Relaxed structures: Nb4Pd5

One point defect at a time was put into Nb4Pd5: Nb vacancy; Pd vacancy (next to 6 Nb and 6 Pd). The perfect cell has 27 atoms. Its lattice was held, and the atoms relaxed.

Nb4Pd5 (I4/mmm), relaxed in r2SCAN:
{"group": "I4/mmm", "cell": {"a": 8.819, "c": 3.728}, "sites": [["Nb", "8i", 0, 0.3287, 0], ["Pd", "2a", 0, 0, 0], ["Pd", "8h", 0.1654, 0.1654, 0.5]]}

Nb4Pd5 (I4/mmm), relaxed in PBEsol:
{"group": "I4/mmm", "cell": {"a": 8.723, "c": 3.729}, "sites": [["Nb", "8i", 0, 0.3281, 0], ["Pd", "2a", 0, 0, 0], ["Pd", "8h", 0.1657, 0.1657, 0.5]]}

Nb4Pd5 (I4/mmm), relaxed in r2SCAN+SOC:
{"group": "I4/mmm", "cell": {"a": 8.819, "c": 3.729}, "sites": [["Nb", "8i", 0, 0.3286, 0], ["Pd", "2a", 0, 0, 0], ["Pd", "8h", 0.1654, 0.1654, 0.5]]}

A neutral Nb vacancy in Nb4Pd5 (I4/mmm), 27-atom cell, relaxed in r2SCAN:
{"group": "Imm2", "cell": {"a": 8.819, "b": 11.185, "c": 8.819}, "sites": [["Nb", "2a", 0, 0, 0.3162], ["Nb", "4c", 0.1757, 0.5, 0.4991], ["Nb", "4d", 0, 0.3421, 0.325], ["Nb", "4d", 0, 0.3459, 0.6777], ["Nb", "8e", 0.1624, 0.1744, 0.5042], ["Pd", "2a", 0, 0, 0.9977], ["Pd", "4c", 0.1736, 0.5, 0.1604], ["Pd", "4c", 0.1847, 0.5, 0.8443], ["Pd", "4d", 0, 0.3369, 0.9971], ["Pd", "8e", 0.1606, 0.167, 0.8307], ["Pd", "8e", 0.1616, 0.1699, 0.1669]]}

A neutral Nb vacancy in Nb4Pd5 (I4/mmm), 27-atom cell, relaxed in PBEsol:
{"group": "Imm2", "cell": {"a": 8.723, "b": 11.186, "c": 8.723}, "sites": [["Nb", "2a", 0, 0, 0.3179], ["Nb", "4c", 0.1754, 0.5, 0.4978], ["Nb", "4d", 0, 0.3391, 0.3249], ["Nb", "4d", 0, 0.3442, 0.6771], ["Nb", "8e", 0.1646, 0.172, 0.5046], ["Pd", "2a", 0, 0, 0.9981], ["Pd", "4c", 0.1702, 0.5, 0.1615], ["Pd", "4c", 0.1791, 0.5, 0.8432], ["Pd", "4d", 0, 0.3345, 0.998], ["Pd", "8e", 0.1617, 0.1666, 0.83], ["Pd", "8e", 0.1639, 0.1684, 0.1672]]}

A neutral Nb vacancy in Nb4Pd5 (I4/mmm), 27-atom cell, relaxed in r2SCAN+SOC:
{"group": "Imm2", "cell": {"a": 8.819, "b": 11.187, "c": 8.819}, "sites": [["Nb", "2b", 0, 0.5, 0.3163], ["Nb", "4c", 0.1758, 0, 0.4991], ["Nb", "4d", 0, 0.1541, 0.6777], ["Nb", "4d", 0, 0.1579, 0.325], ["Nb", "8e", 0.1625, 0.3257, 0.5041], ["Pd", "2b", 0, 0.5, 0.9977], ["Pd", "4c", 0.1736, 0, 0.1604], ["Pd", "4c", 0.1846, 0, 0.8442], ["Pd", "4d", 0, 0.1631, 0.9971], ["Pd", "8e", 0.1606, 0.333, 0.8306], ["Pd", "8e", 0.1617, 0.3302, 0.167]]}

A neutral Pd vacancy (next to 6 Nb and 6 Pd) in Nb4Pd5 (I4/mmm), 27-atom cell, relaxed in r2SCAN:
{"group": "Fmm2", "cell": {"a": 11.185, "b": 12.472, "c": 12.472}, "sites": [["Nb", "8c", 0, 0.1627, 0.1622], ["Nb", "8c", 0, 0.1646, 0.8374], ["Nb", "16e", 0.1603, 0.1607, 0.3343], ["Nb", "16e", 0.1667, 0.165, 0.667], ["Pd", "4a", 0, 0, 0.6671], ["Pd", "4a", 0, 0, 0.9986], ["Pd", "8c", 0, 0.1706, 0.5023], ["Pd", "8d", 0.1595, 0, 0.4977], ["Pd", "8d", 0.1641, 0, 0.1651], ["Pd", "8d", 0.1701, 0, 0.8352], ["Pd", "16e", 0.1704, 0.1636, 0.9987]]}

A neutral Pd vacancy (next to 6 Nb and 6 Pd) in Nb4Pd5 (I4/mmm), 27-atom cell, relaxed in PBEsol:
{"group": "Fmm2", "cell": {"a": 11.186, "b": 12.336, "c": 12.336}, "sites": [["Nb", "8c", 0, 0.1625, 0.1618], ["Nb", "8c", 0, 0.1643, 0.8377], ["Nb", "16e", 0.1598, 0.1603, 0.3348], ["Nb", "16e", 0.1671, 0.1647, 0.6667], ["Pd", "4a", 0, 0, 0.6675], ["Pd", "4a", 0, 0, 0.9985], ["Pd", "8c", 0, 0.1706, 0.5027], ["Pd", "8d", 0.1601, 0, 0.4983], ["Pd", "8d", 0.1641, 0, 0.1648], ["Pd", "8d", 0.1702, 0, 0.8347], ["Pd", "16e", 0.1702, 0.1641, 0.9985]]}

A neutral Pd vacancy (next to 6 Nb and 6 Pd) in Nb4Pd5 (I4/mmm), 27-atom cell, relaxed in r2SCAN+SOC:
{"group": "Fmm2", "cell": {"a": 11.187, "b": 12.473, "c": 12.473}, "sites": [["Nb", "8c", 0, 0.1626, 0.1621], ["Nb", "8c", 0, 0.1646, 0.8375], ["Nb", "16e", 0.1602, 0.1607, 0.3344], ["Nb", "16e", "1/6", 0.165, 0.667], ["Pd", "4a", 0, 0, 0.6671], ["Pd", "4a", 0, 0, 0.9986], ["Pd", "8c", 0, 0.1707, 0.5023], ["Pd", "8d", 0.1595, 0, 0.4978], ["Pd", "8d", 0.1641, 0, 0.1651], ["Pd", "8d", 0.1701, 0, 0.8352], ["Pd", "16e", 0.1704, 0.1636, 0.9987]]}
